Relaxed structures: LiNiOS

Films of LiNiOS with (11-20) faces were cut to different thicknesses. Each has the bulk's composition, and bare surfaces. Indices refer to the conventional cell of the ordered crystal (R3m). The in-plane lattice was held at the bulk's, and all atoms relaxed.

LiNiOS (R3m), relaxed in PBEsol (VASP):
{"group": "R3m", "cell": {"a": 3.043, "c": 16.5}, "sites": [["Li", "3a", 0, 0, 0.0304], ["Ni", "3a", 0, 0, 0.486], ["O", "3a", 0, 0, 0.7524], ["S", "3a", 0, 0, 0.2312]]}

The (11-20) surface of LiNiOS (R3m), 4.6 Å film, relaxed in PBEsol (VASP):
12
Lattice="5.7731 0.0001 0 -1.6047 5.0215 0 0 0 16.0435" pbc="T T F"
S 1.523 1.202 6.406
Li 4.3 2.567 6.485
O 2.987 3.818 6.692
Ni 1.536 4.921 6.711
Li 5.434 0.062 8.022
O 3.962 1.394 8.022
Ni 2.296 2.519 8.022
S 0.486 3.65 8.022
Ni 1.536 4.921 9.332
O 2.987 3.818 9.351
S 1.523 1.202 9.638
Li 4.3 2.567 9.558

The (11-20) surface of LiNiOS (R3m), 6.1 Å film, relaxed in PBEsol (VASP):
16
Lattice="5.7731 0.0001 0 -1.6047 5.0215 0 0 0 17.5653" pbc="T T F"
S 1.355 0.938 6.33
Li 4.507 2.824 6.483
O 2.964 3.801 6.744
Ni 1.52 4.975 6.732
O 3.972 1.475 7.697
Ni 2.29 2.381 7.789
Li 5.227 0.012 8.085
S 0.613 3.68 8.138
S 1.415 1.17 9.428
Li 4.425 2.523 9.48
Ni 1.487 4.892 9.776
O 3.169 3.986 9.868
O 3.766 1.29 10.821
Ni 2.322 2.464 10.834
Li 5.31 0.313 11.082
S 0.552 3.449 11.236

The (11-20) surface of LiNiOS (R3m), 9.1 Å film, relaxed in PBEsol (VASP):
24
Lattice="5.7731 0.0001 0 -1.6047 5.0215 0 0 0 20.6089" pbc="T T F"
S 1.49 1.166 6.501
Li 4.325 2.548 6.501
O 3.004 3.8 6.666
Ni 1.594 4.983 6.719
S 0.423 3.624 7.75
Li 3.824 5.01 7.949
O 3.947 1.323 8.018
Ni 2.29 2.57 7.988
Ni 1.489 5.01 9.346
O 3.056 3.859 9.375
S 1.454 1.362 9.627
Li 4.366 2.406 9.633
S 0.651 3.873 10.982
Li 3.564 4.917 10.976
O 3.858 1.348 11.234
Ni 2.291 2.5 11.263
Ni 3.093 0.06 12.621
O 3.145 3.834 12.591
Li 4.627 2.499 12.66
S 1.226 1.113 12.859
O 3.806 1.289 13.943
Ni 2.397 2.472 13.89
Li 5.127 0.037 14.108
S 0.687 3.677 14.108
